Relaxed structures: CuGaW2O8

Biaxial strain was applied to CuGaW2O8 in the (100) plane. Positive strain is tensile. The atoms and the rest of the lattice relaxed, so that the only stress is the imposed one.

CuGaW2O8 (C2/c), -2% biaxial strain in the (100) plane, relaxed in r2SCAN (VASP):
{"group": "C2/c", "cell": {"a": 9.415, "b": 11.144, "c": 4.837, "beta": 90.5}, "sites": [["Cu", "4e", 0, 0.3411, 0.75], ["Ga", "4e", 0, 0.1669, 0.25], ["O", "8f", 0.1172, 0.1851, 0.5831], ["O", "8f", 0.1213, 0.3035, 0.1046], ["O", "8f", 0.1346, 0.0586, 0.0789], ["O", "8f", 0.1458, 0.4502, 0.5622], ["W", "8f", 0.2498, 0.0919, 0.7552]]}

CuGaW2O8 (C2/c), -2% biaxial strain in the (100) plane, relaxed in PBEsol (VASP):
{"group": "C2/c", "cell": {"a": 9.389, "b": 11.111, "c": 4.827, "beta": 90.54}, "sites": [["Cu", "4e", 0, 0.3385, 0.75], ["Ga", "4e", 0, 0.1665, 0.25], ["O", "8f", 0.1175, 0.1854, 0.5834], ["O", "8f", 0.1203, 0.3041, 0.1027], ["O", "8f", 0.135, 0.058, 0.0786], ["O", "8f", 0.1443, 0.4491, 0.5663], ["W", "8f", 0.2492, 0.4093, 0.2459]]}

CuGaW2O8 (C2/c), -1% biaxial strain in the (100) plane, relaxed in r2SCAN (VASP):
{"group": "C2/c", "cell": {"a": 9.318, "b": 11.258, "c": 4.886, "beta": 90.58}, "sites": [["Cu", "4e", 0, 0.3388, 0.75], ["Ga", "4e", 0, 0.1671, 0.25], ["O", "8f", 0.1174, 0.1835, 0.5829], ["O", "8f", 0.1212, 0.3041, 0.1067], ["O", "8f", 0.135, 0.0593, 0.0782], ["O", "8f", 0.1444, 0.4505, 0.5609], ["W", "8f", 0.2494, 0.4094, 0.2453]]}

CuGaW2O8 (C2/c), -1% biaxial strain in the (100) plane, relaxed in PBEsol (VASP):
{"group": "C2/c", "cell": {"a": 9.287, "b": 11.224, "c": 4.876, "beta": 90.64}, "sites": [["Cu", "4e", 0, 0.3364, 0.75], ["Ga", "4e", 0, 0.1669, 0.25], ["O", "8f", 0.1176, 0.1838, 0.5833], ["O", "8f", 0.1201, 0.3047, 0.1047], ["O", "8f", 0.1355, 0.0586, 0.0781], ["O", "8f", 0.1429, 0.4494, 0.5649], ["W", "8f", 0.2485, 0.4107, 0.2462]]}

CuGaW2O8 (C2/c), +1% biaxial strain in the (100) plane, relaxed in r2SCAN (VASP):
{"group": "C2/c", "cell": {"a": 9.136, "b": 11.485, "c": 4.985, "beta": 90.72}, "sites": [["Cu", "4e", 0, 0.3368, 0.75], ["Ga", "4e", 0, 0.1682, 0.25], ["O", "8f", 0.1175, 0.1808, 0.5825], ["O", "8f", 0.1211, 0.3055, 0.1105], ["O", "8f", 0.1355, 0.0606, 0.0773], ["O", "8f", 0.1427, 0.4511, 0.5578], ["W", "8f", 0.2488, 0.4116, 0.2459]]}

CuGaW2O8 (C2/c), +1% biaxial strain in the (100) plane, relaxed in PBEsol (VASP):
{"group": "C2/c", "cell": {"a": 9.097, "b": 11.451, "c": 4.974, "beta": 90.8}, "sites": [["Cu", "4e", 0, 0.3335, 0.75], ["Ga", "4e", 0, 0.1677, 0.25], ["O", "8f", 0.1177, 0.181, 0.583], ["O", "8f", 0.1199, 0.3061, 0.1081], ["O", "8f", 0.1361, 0.0598, 0.0771], ["O", "8f", 0.141, 0.4499, 0.562], ["W", "8f", 0.2476, 0.4131, 0.2468]]}

CuGaW2O8 (C2/c), +2% biaxial strain in the (100) plane, relaxed in r2SCAN (VASP):
{"group": "C2/c", "cell": {"a": 9.05, "b": 11.599, "c": 5.034, "beta": 90.78}, "sites": [["Cu", "4e", 0, 0.3354, 0.75], ["Ga", "4e", 0, 0.1681, 0.25], ["O", "8f", 0.1175, 0.1793, 0.5822], ["O", "8f", 0.1211, 0.3061, 0.1123], ["O", "8f", 0.1358, 0.0612, 0.0768], ["O", "8f", 0.1419, 0.4514, 0.5564], ["W", "8f", 0.2483, 0.4126, 0.2462]]}

CuGaW2O8 (C2/c), +2% biaxial strain in the (100) plane, relaxed in PBEsol (VASP):
{"group": "C2/c", "cell": {"a": 9.009, "b": 11.564, "c": 5.024, "beta": 90.87}, "sites": [["Cu", "4e", 0, 0.3325, 0.75], ["Ga", "4e", 0, 0.1681, 0.25], ["O", "8f", 0.1176, 0.1797, 0.5828], ["O", "8f", 0.1199, 0.3069, 0.1097], ["O", "8f", 0.1363, 0.0603, 0.0767], ["O", "8f", 0.1403, 0.4502, 0.5605], ["W", "8f", 0.2473, 0.4141, 0.2469]]}

CuGaW2O8 (C2/c), +2% biaxial strain in the (100) plane, other dimensions held, relaxed in r2SCAN (VASP):
{"group": "C2/c", "cell": {"a": 9.227, "b": 11.599, "c": 5.034, "beta": 90.68}, "sites": [["Cu", "4e", 0, 0.3381, 0.75], ["Ga", "4e", 0, 0.1677, 0.25], ["O", "8f", 0.1172, 0.179, 0.5823], ["O", "8f", 0.1221, 0.3066, 0.1148], ["O", "8f", 0.136, 0.0619, 0.0762], ["O", "8f", 0.1452, 0.4518, 0.5563], ["W", "8f", 0.2495, 0.4117, 0.2462]]}

CuGaW2O8 (C2/c), +2% biaxial strain in the (100) plane, other dimensions held, relaxed in PBEsol (VASP):
{"group": "C2/c", "cell": {"a": 9.19, "b": 11.564, "c": 5.024, "beta": 90.73}, "sites": [["Cu", "4e", 0, 0.3351, 0.75], ["Ga", "4e", 0, 0.1678, 0.25], ["O", "8f", 0.1174, 0.1794, 0.5831], ["O", "8f", 0.1207, 0.3074, 0.1121], ["O", "8f", 0.1367, 0.0609, 0.0764], ["O", "8f", 0.1436, 0.4505, 0.5605], ["W", "8f", 0.2486, 0.4131, 0.2471]]}
